Relaxed structures: Cr2Al

In Cr2Al, one Cr atom in 18 was replaced by Na or Hf. All runs used one cell of 27 atoms, in which the atoms and the lattice relaxed.

Na substituting for Cr in Cr2Al (I4/mmm), 1 in 18, relaxed in r2SCAN:
{"group": "I4mm", "cell": {"a": 8.854, "c": 8.714}, "sites": [["Al", "2a", 0, 0, 0.0025], ["Al", "8c", 0.1719, 0.1719, 0.503], ["Al", "8d", 0, 0.3325, 0.9988], ["Cr", "2a", 0, 0, 0.693], ["Cr", "8c", 0.1678, 0.1678, 0.8133], ["Cr", "8c", 0.1741, 0.1741, 0.1841], ["Cr", "8d", 0, 0.3332, 0.6809], ["Cr", "8d", 0, 0.3339, 0.3116], ["Na", "2a", 0, 0, 0.3372]]}

Na substituting for Cr in Cr2Al (I4/mmm), 1 in 18, relaxed in PBEsol:
{"group": "I4mm", "cell": {"a": 8.836, "c": 8.649}, "sites": [["Al", "2a", 0, 0, 0.0026], ["Al", "8c", 0.1711, 0.1711, 0.5028], ["Al", "8d", 0, 0.3326, 0.9988], ["Cr", "2a", 0, 0, 0.6935], ["Cr", "8c", 0.168, 0.168, 0.8138], ["Cr", "8c", 0.1745, 0.1745, 0.1836], ["Cr", "8d", 0, 0.3334, 0.6813], ["Cr", "8d", 0, 0.3341, 0.3116], ["Na", "2a", 0, 0, 0.3359]]}

Na substituting for Cr in Cr2Al (I4/mmm), 1 in 18, relaxed in r2SCAN+rVV10:
{"group": "I4mm", "cell": {"a": 8.838, "c": 8.691}, "sites": [["Al", "2a", 0, 0, 0.0025], ["Al", "8c", 0.1717, 0.1717, 0.5029], ["Al", "8d", 0, 0.3326, 0.9988], ["Cr", "2a", 0, 0, 0.6928], ["Cr", "8c", 0.1679, 0.1679, 0.8135], ["Cr", "8c", 0.1739, 0.1739, 0.1839], ["Cr", "8d", 0, 0.3331, 0.681], ["Cr", "8d", 0, 0.3339, 0.3118], ["Na", "2a", 0, 0, 0.3371]]}

Na substituting for Cr in Cr2Al (I4/mmm), 1 in 18, relaxed in HSE06:
{"group": "I4mm", "cell": {"a": 8.785, "c": 8.758}, "sites": [["Al", "2a", 0, 0, 0.0039], ["Al", "8c", 0.1728, 0.1728, 0.5034], ["Al", "8d", 0, 0.3325, 0.9985], ["Cr", "2a", 0, 0, 0.6939], ["Cr", "8c", 0.1674, 0.1674, 0.8113], ["Cr", "8c", 0.1746, 0.1746, 0.1864], ["Cr", "8d", 0, 0.3331, 0.6813], ["Cr", "8d", 0, 0.3336, 0.3096], ["Na", "2a", 0, 0, 0.3402]]}

Hf substituting for Cr in Cr2Al (I4/mmm), 1 in 18, relaxed in r2SCAN:
{"group": "I4mm", "cell": {"a": 8.93, "c": 8.656}, "sites": [["Al", "2a", 0, 0, 0], ["Al", "8c", 0.1757, 0.1757, 0.5037], ["Al", "8d", 0, 0.3314, 0.9992], ["Cr", "2a", 0, 0, 0.6799], ["Cr", "8c", 0.1659, 0.1659, 0.8135], ["Cr", "8c", 0.1741, 0.1741, 0.1851], ["Cr", "8d", 0, 0.3345, 0.6831], ["Cr", "8d", 0, 0.3356, 0.3126], ["Hf", "2a", 0, 0, 0.3313]]}

Hf substituting for Cr in Cr2Al (I4/mmm), 1 in 18, relaxed in PBEsol:
{"group": "I4mm", "cell": {"a": 8.905, "c": 8.595}, "sites": [["Al", "2a", 0, 0, 0.9991], ["Al", "8c", 0.1747, 0.1747, 0.5035], ["Al", "8d", 0, 0.3316, 0.9994], ["Cr", "2a", 0, 0, 0.6802], ["Cr", "8c", 0.1661, 0.1661, 0.8137], ["Cr", "8c", 0.1743, 0.1743, 0.1849], ["Cr", "8d", 0, 0.3347, 0.6834], ["Cr", "8d", 0, 0.3361, 0.313], ["Hf", "2a", 0, 0, 0.3291]]}

Hf substituting for Cr in Cr2Al (I4/mmm), 1 in 18, relaxed in r2SCAN+rVV10:
{"group": "I4mm", "cell": {"a": 8.913, "c": 8.633}, "sites": [["Al", "2a", 0, 0, 0.0001], ["Al", "8c", 0.1757, 0.1757, 0.5037], ["Al", "8d", 0, 0.3315, 0.9992], ["Cr", "2a", 0, 0, 0.6798], ["Cr", "8c", 0.1659, 0.1659, 0.8136], ["Cr", "8c", 0.174, 0.174, 0.185], ["Cr", "8d", 0, 0.3345, 0.6829], ["Cr", "8d", 0, 0.3356, 0.3127], ["Hf", "2a", 0, 0, 0.3315]]}

Hf substituting for Cr in Cr2Al (I4/mmm), 1 in 18, relaxed in HSE06:
{"group": "I4mm", "cell": {"a": 8.856, "c": 8.711}, "sites": [["Al", "2a", 0, 0, 0.0013], ["Al", "8c", 0.1765, 0.1765, 0.5049], ["Al", "8d", 0, 0.3316, 0.9985], ["Cr", "2a", 0, 0, 0.6831], ["Cr", "8c", 0.1657, 0.1657, 0.8133], ["Cr", "8c", 0.1747, 0.1747, 0.1867], ["Cr", "8d", 0, 0.3346, 0.6831], ["Cr", "8d", 0, 0.3348, 0.3092], ["Hf", "2a", 0, 0, 0.3326]]}
